Relaxed structures: Ag3VS3Se

In Ag3VS3Se, one Ag atom in 12 was replaced by Mg, Cd or Pb. All runs used one cell of 32 atoms, in which the atoms and the lattice relaxed.

Ag3VS3Se (R3m), relaxed in HSE06:
{"group": "R3m", "cell": {"a": 8.755, "c": 10.272}, "sites": [["Ag", "9b", 0.1667, 0.3334, 0.0021], ["S", "9b", 0.1969, 0.3938, 0.7627], ["Se", "3a", 0, 0, 0.3988], ["V", "3a", 0, 0, 0.168]]}

Mg substituting for Ag in Ag3VS3Se (R3m), 1 in 12, spin-polarized, relaxed in HSE06:
32
Lattice="-0.0534 0.0308 10.275 0.0309 -10.1186 -3.4547 8.7784 5.0325 -3.4547" pbc="T T T"
Mg 6.626 -3.826 -3.479
Se 8.728 -5.039 -2.791
S 4.468 -4.577 -2.5
S 6.198 -1.581 -2.5
V 4.362 -2.519 -1.699
Ag 2.154 -8.793 0.001
Ag 4.436 -5.065 -0.033
Ag 2.194 -1.267 -0.009
Ag 6.605 -1.309 -0.033
Ag 8.692 2.531 0.001
Se 4.39 -2.535 0.633
S 0.011 -2.136 0.946
S 1.855 1.059 0.946
S 2.604 -6.511 0.955
S 6.94 1.001 0.955
V 4.381 -7.576 1.688
V 0.09 -0.052 1.652
V 8.751 -0.006 1.688
Ag 2.177 -6.307 3.424
Ag 6.55 1.268 3.424
Ag 6.526 -6.293 3.452
Ag 8.713 -2.506 3.452
S -0.006 -7.114 4.426
S 1.749 -3.998 4.377
S 6.907 -3.988 4.436
S 4.337 0.485 4.377
S 6.158 3.562 4.426
Ag 2.189 -3.774 6.823
Ag 4.363 -0.008 6.823
Se -0.013 -5.008 7.513
Se 4.33 2.515 7.513
S 2.553 -1.474 7.81

Mg substituting for Ag in Ag3VS3Se (R3m), 1 in 12, spin-polarized, relaxed in PBEsol:
32
Lattice="-0.0965 0.0557 9.9911 0.1029 -9.7726 -3.3846 8.5147 4.7972 -3.3846" pbc="T T T"
Mg 6.431 -3.713 -3.391
Se 8.561 -4.943 -2.74
S 4.343 -4.524 -2.466
S 6.089 -1.499 -2.466
V 4.203 -2.427 -1.631
Ag 2.195 -8.508 -0.068
Ag 8.466 2.354 -0.068
Ag 4.331 -4.905 -0.04
Ag 6.413 -1.299 -0.04
Ag 2.125 -1.227 -0.018
Se 4.248 -2.453 0.743
S 2.484 -6.264 0.87
S 0.022 -2.134 0.883
S 1.859 1.048 0.883
S 6.667 0.981 0.87
V 4.296 -7.335 1.602
V 8.5 -0.053 1.602
V 0.077 -0.044 1.611
Ag 2.13 -6.092 3.296
Ag 6.34 1.201 3.296
S 0.01 -6.951 4.245
S 6.708 -3.873 4.226
S 1.797 -3.813 4.207
S 4.201 0.35 4.207
S 6.025 3.467 4.245
Ag 2.113 -3.616 6.611
Ag 4.188 -0.022 6.611
Ag -0.002 -7.268 6.673
Ag 6.293 3.635 6.673
Se -0.018 -4.818 7.386
Se 4.163 2.425 7.386
S 2.324 -1.342 7.555

Mg substituting for Ag in Ag3VS3Se (R3m), 1 in 12, spin-polarized, relaxed in r2SCAN:
32
Lattice="-0.0745 0.043 10.1388 0.0663 -9.9916 -3.4212 8.6861 4.9383 -3.4212" pbc="T T T"
Mg 6.543 -3.778 -3.428
Se 8.671 -5.006 -2.763
S 4.437 -4.576 -2.498
S 6.182 -1.554 -2.498
V 4.297 -2.481 -1.661
Ag 2.176 -8.69 -0.029
Ag 4.412 -5.004 -0.038
Ag 2.173 -1.254 -0.007
Ag 6.54 -1.319 -0.038
Ag 8.614 2.461 -0.029
Se 4.339 -2.505 0.711
S 2.559 -6.414 0.906
S 0.013 -2.131 0.918
S 6.834 0.991 0.906
S 1.852 1.054 0.918
V 4.36 -7.491 1.644
V 0.07 -0.04 1.641
V 8.667 -0.03 1.644
Ag 2.171 -6.23 3.363
Ag 6.486 -6.249 3.376
Ag 8.654 -2.493 3.376
Ag 6.481 1.235 3.363
S 0.007 -7.069 4.334
S 1.781 -3.922 4.284
S 6.841 -3.949 4.338
S 4.287 0.418 4.284
S 6.125 3.528 4.334
Ag 2.166 -3.715 6.717
Ag 4.301 -0.018 6.717
Se -0.01 -4.934 7.464
Se 4.268 2.475 7.464
S 2.442 -1.41 7.68

Cd substituting for Ag in Ag3VS3Se (R3m), 1 in 12, spin-polarized, relaxed in HSE06:
32
Lattice="-0.0779 0.045 10.3078 0.0531 -10.1475 -3.4794 8.8146 5.0278 -3.4794" pbc="T T T"
Cd 6.675 -3.854 -3.481
S 4.423 -4.606 -2.483
S 6.2 -1.527 -2.483
V 4.38 -2.529 -1.713
Ag 2.212 -8.81 -0.053
Ag 8.736 2.489 -0.053
Ag 4.432 -5.076 -0.015
Ag 2.216 -1.28 -0.022
Ag 6.612 -1.301 -0.015
Se 4.404 -2.543 0.628
S 0.028 -2.148 0.928
S 1.874 1.05 0.928
S 2.613 -6.539 0.951
S 6.97 1.006 0.951
V 0.107 -0.062 1.639
V 4.401 -7.595 1.674
V 8.778 -0.014 1.674
Ag 2.183 -6.32 3.425
Ag 6.574 -6.343 3.421
Ag 8.78 -2.522 3.421
Ag 6.565 1.269 3.425
Se -0.013 0.007 4.115
S -0.015 -7.112 4.425
S 1.747 -4.011 4.392
S 6.967 -4.022 4.37
S 4.347 0.493 4.392
S 6.152 3.569 4.425
Ag 2.146 -3.757 6.843
Ag 4.327 0.02 6.843
Se -0.034 -5.02 7.525
Se 4.33 2.54 7.525
S 2.54 -1.466 7.833

Cd substituting for Ag in Ag3VS3Se (R3m), 1 in 12, spin-polarized, relaxed in PBEsol:
32
Lattice="-0.1245 0.0719 10.0191 0.1291 -9.7938 -3.4098 8.5462 4.7851 -3.4098" pbc="T T T"
Cd 6.498 -3.752 -3.399
S 4.315 -4.537 -2.455
S 6.087 -1.469 -2.455
V 4.21 -2.43 -1.64
Ag 2.25 -8.526 -0.113
Ag 8.508 2.315 -0.113
Ag 4.331 -4.907 -0.029
Ag 6.415 -1.297 -0.029
Ag 2.132 -1.231 -0.032
Se 4.25 -2.454 0.739
S 6.145 -6.32 0.827
S 8.546 -2.162 0.827
S 2.497 -6.289 0.86
S 0.034 -2.143 0.869
S 1.873 1.042 0.869
S 6.695 0.982 0.86
V 4.319 -7.349 1.582
V 0.089 -0.051 1.603
V 8.524 -0.066 1.582
Ag 2.135 -6.105 3.29
Ag 6.354 1.204 3.29
Se 0.005 -0.003 4.036
S 6.757 -3.901 4.168
S 1.799 -3.826 4.215
S 4.213 0.355 4.215
Ag 2.078 -3.595 6.625
Ag 4.153 -0.002 6.625
Ag 0.018 -7.273 6.66
Ag 6.308 3.621 6.66
Se -0.037 -4.826 7.39
Se 4.161 2.445 7.39
S 2.298 -1.327 7.57

Cd substituting for Ag in Ag3VS3Se (R3m), 1 in 12, spin-polarized, relaxed in r2SCAN:
32
Lattice="-0.1105 0.0638 10.1685 0.0967 -10.0224 -3.4513 8.728 4.9274 -3.4513" pbc="T T T"
Cd 6.618 -3.821 -3.445
S 4.402 -4.595 -2.484
S 6.18 -1.514 -2.484
V 4.31 -2.488 -1.671
Ag 2.241 -8.709 -0.091
Ag 8.662 2.413 -0.091
Ag 4.412 -5.01 -0.024
Ag 2.19 -1.265 -0.018
Ag 6.545 -1.316 -0.024
Se 4.35 -2.511 0.708
S 2.572 -6.444 0.893
S 0.029 -2.144 0.896
S 1.872 1.047 0.896
S 6.867 0.995 0.893
V 4.385 -7.512 1.619
V 0.088 -0.051 1.624
V 8.698 -0.041 1.619
Ag 2.179 -6.243 3.355
Ag 6.496 1.235 3.355
Se -0.009 0.005 4.076
S -0.005 -7.062 4.323
S 6.903 -3.985 4.255
S 1.779 -3.934 4.293
S 4.296 0.426 4.293
S 6.114 3.535 4.323
Ag 2.119 -3.687 6.73
Ag 4.253 0.008 6.73
Ag -0.007 -7.437 6.781
Ag 6.437 3.725 6.781
Se -0.034 -4.943 7.47
Se 4.264 2.501 7.47
S 2.412 -1.393 7.701

Pb substituting for Ag in Ag3VS3Se (R3m), 1 in 12, spin-polarized, relaxed in HSE06:
32
Lattice="-0.2798 0.1616 10.6702 0.169 -10.1227 -3.7233 8.851 4.915 -3.7233" pbc="T T T"
Pb 6.232 -3.598 -4.237
Se 8.644 -4.991 -3.571
S 4.403 -4.603 -2.563
S 6.187 -1.511 -2.563
V 4.311 -2.489 -1.681
Ag 2.177 -8.794 -0.152
Ag 8.704 2.511 -0.152
Ag 4.458 -5.119 -0.094
Ag 6.662 -1.301 -0.094
Ag 2.287 -1.32 0.083
Se 4.49 -2.592 0.669
S 2.602 -6.53 0.889
S 6.956 1.012 0.889
S 0.146 -2.19 1.056
S 1.97 0.968 1.056
V 0.109 -0.063 1.562
Ag 2.236 -6.077 3.397
Ag 6.381 1.103 3.397
S 7.188 -4.15 3.843
S 0.061 -6.936 4.459
S 6.037 3.415 4.459
S 1.712 -3.82 4.594
S 4.165 0.428 4.594
V -0.067 -4.91 5.29
V 4.219 2.513 5.29
Ag 0.196 -7.465 6.892
Ag 6.563 3.563 6.892
Ag 1.962 -3.563 7.081
Ag 4.067 0.082 7.081
Se -0.147 -4.99 7.651
Se 4.248 2.622 7.651
S 2.24 -1.293 8.223

Pb substituting for Ag in Ag3VS3Se (R3m), 1 in 12, spin-polarized, relaxed in PBEsol:
32
Lattice="-0.3357 0.1938 10.3143 0.1933 -9.7897 -3.6346 8.5748 4.7274 -3.6346" pbc="T T T"
Pb 6.06 -3.499 -4.37
Se 8.354 -4.823 -3.434
S 4.283 -4.473 -2.532
S 6.016 -1.473 -2.532
V 4.21 -2.431 -1.654
Ag 2.096 -8.462 -0.185
Ag 8.376 2.416 -0.185
Ag 4.32 -4.955 -0.134
Ag 6.452 -1.264 -0.134
Ag 2.251 -1.3 0.106
Se 4.387 -2.533 0.709
S 2.42 -6.23 0.802
S 6.605 1.019 0.802
S 0.155 -2.222 1.003
S 2.001 0.977 1.003
V 0.111 -0.064 1.505
Ag 2.158 -5.783 3.244
Ag 6.087 1.022 3.244
S 6.869 -3.966 3.51
S 0.084 -6.754 4.234
S 5.891 3.304 4.234
S 1.719 -3.591 4.398
S 3.97 0.307 4.398
V -0.088 -4.71 5.105
V 4.035 2.431 5.105
Ag 0.181 -7.175 6.633
Ag 6.304 3.43 6.633
Ag 1.841 -3.38 6.847
Ag 3.847 0.095 6.847
Se -0.2 -4.792 7.499
Se 4.05 2.57 7.499
S 2.053 -1.185 7.963

Pb substituting for Ag in Ag3VS3Se (R3m), 1 in 12, spin-polarized, relaxed in r2SCAN:
32
Lattice="-0.2676 0.1545 10.5333 0.1312 -9.9541 -3.6721 8.6861 4.8634 -3.6721" pbc="T T T"
Pb 5.96 -3.441 -4.384
Se 8.325 -4.806 -3.508
S 4.303 -4.554 -2.575
S 6.095 -1.449 -2.575
V 4.245 -2.451 -1.647
Ag 2.021 -8.603 -0.103
Ag 4.392 -5.083 -0.145
Ag 6.598 -1.262 -0.145
Ag 8.461 2.552 -0.103
Ag 2.33 -1.345 0.228
Se 4.516 -2.607 0.717
S 2.48 -6.348 0.87
S 6.737 1.026 0.87
S 0.172 -2.232 1.081
S 2.019 0.967 1.081
V 0.108 -0.062 1.531
Ag 2.226 -5.838 3.345
Ag 6.169 0.991 3.345
S 7.036 -4.062 3.643
S 0.123 -6.846 4.369
S 5.99 3.316 4.369
S 1.703 -3.644 4.555
S 4.007 0.347 4.555
V -0.073 -4.814 5.234
V 4.132 2.47 5.234
Ag 0.255 -7.351 6.783
Ag 6.493 3.454 6.783
Ag 1.876 -3.448 7.033
Ag 3.924 0.099 7.033
Se -0.171 -4.928 7.621
Se 4.182 2.612 7.621
S 2.14 -1.236 8.215
